Relaxed structures: ZnGeSe2

In ZnGeSe2, every Se atom was replaced by S or Te. Each began in the structure of ZnGeSe2, and the atoms and the lattice relaxed within its symmetry.

ZnGeSe2 (R3m), relaxed in rev-vdW-DF2 (Quantum ESPRESSO):
{"group": "R3m", "cell": {"a": 3.949, "c": 21.275}, "sites": [["Ge", "3a", 0, 0, 0.8479], ["Se", "3a", 0, 0, 0.1178], ["Se", "3a", 0, 0, 0.6238], ["Zn", "3a", 0, 0, 0.0005]]}

ZnGeSe2 (R3m), relaxed in LDA (VASP):
{"group": "R3m", "cell": {"a": 3.884, "c": 20.741}, "sites": [["Ge", "3a", 0, 0, 0.1511], ["Se", "3a", 0, 0, 0.377], ["Se", "3a", 0, 0, 0.8823], ["Zn", "3a", 0, 0, 0.9997]]}

ZnGeS2 (R3m), relaxed in r2SCAN+rVV10 (VASP):
{"group": "R3m", "cell": {"a": 3.744, "c": 20.575}, "sites": [["Ge", "3a", 0, 0, 0.1548], ["S", "3a", 0, 0, 0.3718], ["S", "3a", 0, 0, 0.8837], ["Zn", "3a", 0, 0, 0.9998]]}

ZnGeS2 (R3m), relaxed in rev-vdW-DF2 (Quantum ESPRESSO):
{"group": "R3m", "cell": {"a": 3.764, "c": 20.523}, "sites": [["Ge", "3a", 0, 0, 0.1537], ["S", "3a", 0, 0, 0.3738], ["S", "3a", 0, 0, 0.8834], ["Zn", "3a", 0, 0, 0.9992]]}

ZnGeS2 (R3m), relaxed in LDA (VASP):
{"group": "R3m", "cell": {"a": 3.703, "c": 20.051}, "sites": [["Ge", "3a", 0, 0, 0.8472], ["S", "3a", 0, 0, 0.1165], ["S", "3a", 0, 0, 0.6255], ["Zn", "3a", 0, 0, 0.0006]]}

ZnGeTe2 (R3m), relaxed in rev-vdW-DF2 (Quantum ESPRESSO):
{"group": "R3m", "cell": {"a": 4.239, "c": 22.393}, "sites": [["Ge", "3a", 0, 0, 0.1498], ["Te", "3a", 0, 0, 0.3796], ["Te", "3a", 0, 0, 0.8806], ["Zn", "3a", 0, 0, 0.0001]]}

ZnGeTe2 (R3m), relaxed in LDA (VASP):
{"group": "R3m", "cell": {"a": 4.167, "c": 21.816}, "sites": [["Ge", "3a", 0, 0, 0.1488], ["Te", "3a", 0, 0, 0.3802], ["Te", "3a", 0, 0, 0.8807], ["Zn", "3a", 0, 0, 0.0005]]}

ZnGeS2 (R3m), held on the lattice of ZnGeSe2, relaxed in r2SCAN+rVV10 (VASP):
{"group": "R3m", "cell": {"a": 3.926, "c": 21.28}, "sites": [["Ge", "3a", 0, 0, 0.1593], ["S", "3a", 0, 0, 0.3658], ["S", "3a", 0, 0, 0.883], ["Zn", "3a", 0, 0, 0.002]]}

ZnGeS2 (R3m), held on the lattice of ZnGeSe2, relaxed in rev-vdW-DF2 (Quantum ESPRESSO):
{"group": "R3m", "cell": {"a": 3.949, "c": 21.277}, "sites": [["Ge", "3a", 0, 0, 0.1584], ["S", "3a", 0, 0, 0.3678], ["S", "3a", 0, 0, 0.8828], ["Zn", "3a", 0, 0, 0.0011]]}

ZnGeS2 (R3m), held on the lattice of ZnGeSe2, relaxed in LDA (VASP):
{"group": "R3m", "cell": {"a": 3.884, "c": 20.742}, "sites": [["Ge", "3a", 0, 0, 0.8428], ["S", "3a", 0, 0, 0.117], ["S", "3a", 0, 0, 0.6314], ["Zn", "3a", 0, 0, 0.9987]]}
